Relaxed structures: SrAlSiH

In SrAlSiH, a fraction x of the Al atoms was replaced by Ga. Every composition used one cell of 16 atoms with 4 of these sites, and the atoms and the lattice relaxed.

SrAlSiH (P3m1), relaxed in r2SCAN (our DFT code):
{"group": "P3m1", "cell": {"a": 4.217, "c": 4.971}, "sites": [["Al", "1b", "1/3", "2/3", 0.4592], ["H", "1b", "1/3", "2/3", 0.11], ["Si", "1a", 0, 0, 0.5535], ["Sr", "1c", "2/3", "1/3", 0.0003]]}

Sr4Al3GaSi4H4 (P3m1), relaxed in PBEsol (VASP):
{"group": "P3m1", "cell": {"a": 8.391, "c": 4.812}, "sites": [["Al", "3d", 0.0005, 0.5002, 0.4636], ["Ga", "1a", 0, 0, 0.4634], ["H", "1a", 0, 0, 0.0986], ["H", "3d", 0.0005, 0.5003, 0.0975], ["Si", "1b", "1/3", "2/3", 0.5563], ["Si", "3d", 0.3322, 0.1661, 0.5556], ["Sr", "1c", "2/3", "1/3", 0.0049], ["Sr", "3d", 0.1662, 0.3325, 0.0062]]}

Sr2AlGaSi2H2 (Pm), relaxed in r2SCAN (our DFT code):
{"group": "Pm", "cell": {"a": 4.976, "b": 4.192, "c": 7.262, "beta": 90.01}, "sites": [["Al", "1a", 0.5434, 0, 0.3327], ["Ga", "1b", 0.5421, 0.5, 0.8337], ["H", "1a", 0.892, 0, 0.3329], ["H", "1b", 0.8921, 0.5, 0.8339], ["Si", "1a", 0.4449, 0, 0.6674], ["Si", "1b", 0.4443, 0.5, 0.1659], ["Sr", "1a", 0.9972, 0, 0.999], ["Sr", "1b", 0.998, 0.5, 0.5012]]}

Sr2AlGaSi2H2 (Pm), relaxed in PBEsol (VASP):
{"group": "Pm", "cell": {"a": 4.822, "b": 4.181, "c": 7.243, "beta": 90.0}, "sites": [["Al", "1a", 0.538, 0, 0.3329], ["Ga", "1b", 0.5382, 0.5, 0.8336], ["H", "1a", 0.9031, 0, 0.333], ["H", "1b", 0.9022, 0.5, 0.8338], ["Si", "1a", 0.4429, 0, 0.6678], ["Si", "1b", 0.4428, 0.5, 0.1654], ["Sr", "1a", 0.9928, 0, 0.9993], ["Sr", "1b", 0.9941, 0.5, 0.5009]]}

SrGaSiH (P3m1), relaxed in r2SCAN (our DFT code):
{"group": "P3m1", "cell": {"a": 4.165, "c": 4.985}, "sites": [["Ga", "1b", "1/3", "2/3", 0.5452], ["H", "1b", "1/3", "2/3", 0.8944], ["Si", "1a", 0, 0, 0.4425], ["Sr", "1c", "2/3", "1/3", 0.995]]}
